Relaxed structures: MgTe

In MgTe, every Mg atom was replaced by Be or Zn. Each began in the structure of MgTe, and the atoms and the lattice relaxed within its symmetry.

MgTe (R-3m), relaxed in rev-vdW-DF2 (Quantum ESPRESSO):
{"group": "R-3m", "cell": {"a": 4.644, "c": 21.376}, "sites": [["Mg", "6c", 0, 0, 0.1172], ["Te", "6c", 0, 0, 0.253]]}

MgTe (R-3m), relaxed in PBEsol+D3(BJ) (GPAW):
{"group": "R-3m", "cell": {"a": 4.554, "c": 20.028}, "sites": [["Mg", "6c", 0, 0, 0.1163], ["Te", "6c", 0, 0, 0.2593]]}

ZnTe (R-3m), relaxed in rev-vdW-DF2 (Quantum ESPRESSO) (doubtful: two programs disagree under rev-vdW-DF2):
{"group": "R-3m", "cell": {"a": 4.295, "c": 21.147}, "sites": [["Te", "6c", 0, 0, 0.2556], ["Zn", "6c", 0, 0, 0.1227]]}

ZnTe (R-3m), relaxed in PBEsol+D3(BJ) (GPAW):
{"group": "R-3m", "cell": {"a": 4.184, "c": 19.769}, "sites": [["Te", "6c", 0, 0, 0.2614], ["Zn", "6c", 0, 0, 0.1232]]}

ZnTe (R-3m), relaxed in r2SCAN+D4 (VASP):
{"group": "R-3m", "cell": {"a": 4.284, "c": 21.278}, "sites": [["Te", "6c", 0, 0, 0.2542], ["Zn", "6c", 0, 0, 0.1232]]}
